Relaxed structures: Ge3Si

In Ge3Si, every Si atom was replaced by C or Sn. Each began in the structure of Ge3Si, and the atoms and the lattice relaxed within its symmetry.

Ge3Si (C2/m), relaxed in r2SCAN (our DFT code):
{"group": "C2/m", "cell": {"a": 13.153, "b": 3.966, "c": 6.868, "beta": 100.03}, "sites": [["Ge", "4i", 0.0948, 0, 0.5284], ["Ge", "4i", 0.0949, 0.5, 0.0349], ["Ge", "4i", 0.1593, 0.5, 0.7197], ["Si", "4i", 0.1554, 0, 0.2185]]}

Ge3Si (C2/m), relaxed in LDA (CP2K):
{"group": "C2/m", "cell": {"a": 12.98, "b": 3.914, "c": 6.778, "beta": 100.03}, "sites": [["Ge", "4i", 0.0947, 0, 0.5288], ["Ge", "4i", 0.0948, 0.5, 0.0344], ["Ge", "4i", 0.159, 0.5, 0.7195], ["Si", "4i", 0.1555, 0, 0.2186]]}

Ge3C (C2/m), relaxed in r2SCAN (our DFT code):
{"group": "C2/m", "cell": {"a": 12.142, "b": 3.592, "c": 6.304, "beta": 99.85}, "sites": [["C", "4i", 0.1489, 0, 0.2193], ["Ge", "4i", 0.1014, 0, 0.5069], ["Ge", "4i", 0.1018, 0.5, 0.057], ["Ge", "4i", 0.1834, 0.5, 0.7275]]}

Ge3C (C2/m), relaxed in PBEsol (our DFT code):
{"group": "C2/m", "cell": {"a": 12.136, "b": 3.577, "c": 6.301, "beta": 99.79}, "sites": [["C", "4i", 0.1482, 0, 0.2186], ["Ge", "4i", 0.1012, 0, 0.5058], ["Ge", "4i", 0.1017, 0.5, 0.058], ["Ge", "4i", 0.1843, 0.5, 0.729]]}

Ge3C (C2/m), relaxed in LDA (CP2K):
{"group": "C2/m", "cell": {"a": 11.964, "b": 3.53, "c": 6.208, "beta": 99.88}, "sites": [["C", "4i", 0.1489, 0, 0.2193], ["Ge", "4i", 0.1014, 0, 0.5069], ["Ge", "4i", 0.1015, 0.5, 0.0571], ["Ge", "4i", 0.1832, 0.5, 0.7279]]}

Ge3Sn (C2/m), relaxed in r2SCAN (our DFT code):
{"group": "C2/m", "cell": {"a": 13.863, "b": 4.17, "c": 7.236, "beta": 99.93}, "sites": [["Ge", "4i", 0.0898, 0.5, 0.02], ["Ge", "4i", 0.09, 0, 0.5383], ["Ge", "4i", 0.146, 0.5, 0.7158], ["Sn", "4i", 0.1596, 0, 0.2186]]}

Ge3Sn (C2/m), relaxed in PBEsol (our DFT code):
{"group": "C2/m", "cell": {"a": 13.838, "b": 4.165, "c": 7.231, "beta": 99.92}, "sites": [["Ge", "4i", 0.0899, 0.5, 0.0199], ["Ge", "4i", 0.0902, 0, 0.5382], ["Ge", "4i", 0.146, 0.5, 0.7154], ["Sn", "4i", 0.1597, 0, 0.2188]]}

Ge3Sn (C2/m), relaxed in LDA (CP2K):
{"group": "C2/m", "cell": {"a": 13.627, "b": 4.103, "c": 7.114, "beta": 99.96}, "sites": [["Ge", "4i", 0.09, 0.5, 0.0205], ["Ge", "4i", 0.0902, 0, 0.538], ["Ge", "4i", 0.1464, 0.5, 0.7158], ["Sn", "4i", 0.1594, 0, 0.2186]]}
